Relaxed structures: SiGe

Films of SiGe with (11-20) faces were cut to different thicknesses. Hydrogen caps every broken bond. The in-plane lattice was held at the bulk's, and all atoms relaxed.

The (11-20) surface of SiGe (P63mc), 5.8 Å film, hydrogen-capped, relaxed in PBEsol (GPAW):
20
Lattice="6.4624 0 0 0 6.7766 0 0 0 19.4416" pbc="T T F"
H 0.507 1.862 6.519
H 3.738 4.915 6.519
H 3.56 1.84 6.557
H 0.328 4.936 6.557
Si 4.051 1.123 7.79
Ge 6.452 1.118 7.793
Si 0.82 5.654 7.79
Ge 3.221 5.659 7.793
Si 0.816 2.262 9.721
Ge 3.226 2.263 9.721
Si 4.048 4.515 9.721
Ge 6.457 4.513 9.721
Ge 6.452 1.118 11.648
Ge 3.221 5.659 11.648
Si 4.051 1.123 11.652
Si 0.82 5.654 11.652
H 3.56 1.84 12.884
H 0.507 1.862 12.923
H 0.328 4.936 12.884
H 3.738 4.915 12.923
